Rb2InH5 (I4mm)

Rb2InH5 was modelled from Cs2AuH5 (I4mm) by replacing Cs by Rb, then replacing Au by In.

How was it computed?
Structure relaxed by PBEsol in our DFT code. Relaxed separately: the hybrid HSE06 (our DFT code) and r2SCAN (our DFT code).

Computing times, on virtual CPUs of a shared AMD EPYC server
Method | k-points | One run
PBEsol (our DFT code) | 6×6×6 | 16 s on 1 CPU
r2SCAN (our DFT code) | 6×6×6 | 14 s on 1 CPU
HISS (our DFT code) | 3×3×3 | 29 s on 1 CPU
HSE06 (our DFT code) | 3×3×3 | 27 s on 1 CPU
RPA@r2SCAN (VASP) | n/a | not given
One run is the wall time to compute the 8-atom cell from scratch, at fixed geometry with those k-points, plus any analysis of its bands, orbitals and charges, which differs between methods. Semilocal runs correct the energies, forces and stresses of HISS (our DFT code) and HSE06 (our DFT code) for a coarse k-mesh, and a single run's time leaves them out. The RPA's time for a cell covers about twenty starts of its program, on the primitive cell and several k-meshes, which count as one run.

A machine-learned potential finds that this structure, once disturbed, distorts and gains at least 18 meV per atom. The HSE06 k-mesh is coarse, which can put its gap about 0.05 eV off.

Where are the atoms?
The crystal is tetragonal (I4mm). Its primitive cell in fractional coordinates:
a, b, c = 5.929, 5.929, 5.929 Å; α, β, γ = 115.73°, 115.73°, 97.57°
H 0.9904 0.9904 0
H 0.4805 0.4805 0.4168
H 0.4805 0.0637 0
H 0.0637 0.0637 0.5832
H 0.0637 0.4805 0
Rb 0.4959 0.9959 0.5
Rb 0.9959 0.4959 0.5
In 0.2189 0.2189 0

What does the calculation predict?
Property | PBEsol | HSE06 | r2SCAN
Band gap (eV) | 1.49 | 2.56 | 1.95
Formation energy (eV/atom) | −0.074 | −0.069 | −0.129
Volume per atom (Å³) | 19.43 | 20.82 | 20.34
Mean static permittivity | 6.6 | n/a | 6.2
Harmonic-mean electron mass (m_e) | 0.723 | 0.716 | 0.710
Harmonic-mean hole mass (m_e) | 0.92 | 1.07 | 1.07

In PBEsol the gap is direct; the valence edge is mainly H s. OFR2 in the program VASP has no result, as it failed a test of convergence. The machine-learned potential SevenNet-0+D3(BJ) has no result, as it relaxes the crystal to another structure.

What is known of its stability?
At 0 K, PBEsol finds it unstable, with imaginary vibration at the zone centre (down to 214i cm⁻¹). The RPA's numerical error is about 5 meV per atom in a crystal with a clear gap and 15 in one without, or at times three times that, so it doesn't resolve smaller differences. In RPA@r2SCAN (VASP), at the PBEsol geometry and so with some strain energy, this crystal's formation energy from the elements is −0.085 eV/atom.